Trigonal Fe2Rh3Ge from first principles

Fe2Rh3Ge was modelled from Fe2Co3Ge (P-3m1) by replacing Co by Rh.

Method
r2SCAN: meta-GGA DFT (VASP), gave the structure
PBEsol: plane-wave DFT (GPAW), relaxed for itself
SevenNet-l3i5: machine-learned potential, relaxed for itself

Computing times, on virtual CPUs of a shared AMD EPYC server
Method | k-points | One run
r2SCAN (VASP) | 9×9×3 | not given
PBEsol (GPAW) | 9×9×3 | 5.2 min on 8 CPUs
MS2 (GPAW) | 9×9×3 | 14 min on 8 CPUs
MS1 (VASP) | 9×9×3 | not given
SevenNet-l3i5 | n/a | 1.5 s on 1 CPU
PBEsol+DMFT (w2dynamics) | 10×10×4 | not given
One run is the wall time to compute the 12-atom cell from scratch, at fixed geometry with those k-points, plus any analysis of its bands, orbitals and charges, which differs between methods. DMFT's k-points and times are for primitive cells, which can have fewer atoms, and one run covers its bands and all the iterations of its loop.

A machine-learned potential finds that this structure, once disturbed, distorts and gains at least 15 meV per atom. r2SCAN tends to overstate a metal's moments. Optical values are for the mean permittivity over polarisations, from direct transitions, broadened by 0.1 eV or more, and lack excitons, local fields and phonons. They have a k-mesh of their own (12×12×4), which can leave them a few per cent off. Free electrons have Gaussian fillings of 0.2 eV here, and an assumed damping of 0.1 eV. In tests on known metals, the reflectance of orange or red light was typically 5 points off, but up to 30 in coloured ones such as copper and gold. The spins were started parallel, and another order may lie lower.

Structure
data_Fe2Rh3Ge
_symmetry_space_group_name_H-M 'P-3m1'
_symmetry_Int_Tables_number 164
_cell_length_a 4.223
_cell_length_b 4.223
_cell_length_c 10.468
_cell_angle_alpha 90
_cell_angle_beta 90
_cell_angle_gamma 120
loop_
_atom_site_label
_atom_site_fract_x
_atom_site_fract_y
_atom_site_fract_z
Fe1 0 0 0
Fe2 0 0 0.5
Fe3 0.3333 0.6667 0.154
Rh1 0 0 0.2555
Rh2 0.3333 0.6667 0.4119
Rh3 0.6667 0.3333 0.0965
Ge1 0.6667 0.3333 0.3371

Stability
At 0 K, SevenNet-l3i5 finds almost no stiffness against one strain.

Properties
Property | Method and value
Formation energy (eV/atom) | r2SCAN gives −0.319, PBEsol gives −0.211, SevenNet-l3i5 gives −0.289
Spin moment per atom (μB) | r2SCAN gives 1.37, PBEsol gives 1.26
Volume per atom (Å³) | r2SCAN gives 13.48, PBEsol gives 13.23, SevenNet-l3i5 gives 13.82
Reflectance at 589 nm (%) | r2SCAN gives 54.3, PBEsol gives 55.2

It has no band gap in r2SCAN, and the states at the Fermi level are mainly Fe d and Rh d. r2SCAN-L in the program VASP has no result, as it failed a test of convergence. Dynamical mean-field theory (PBEsol+DMFT in w2dynamics; U = 6.6 eV and J = 0.82 eV on Fe d; U = 4.5 eV and J = 0.67 eV on Rh d) describes the paramagnet at 600 K. Such results depend on U and J. The paramagnet is a bad metal, in which d electrons of Fe scatter too strongly to form quasiparticles, so it has no mass enhancement. It has unscreened d moments of up to 2.9 μB.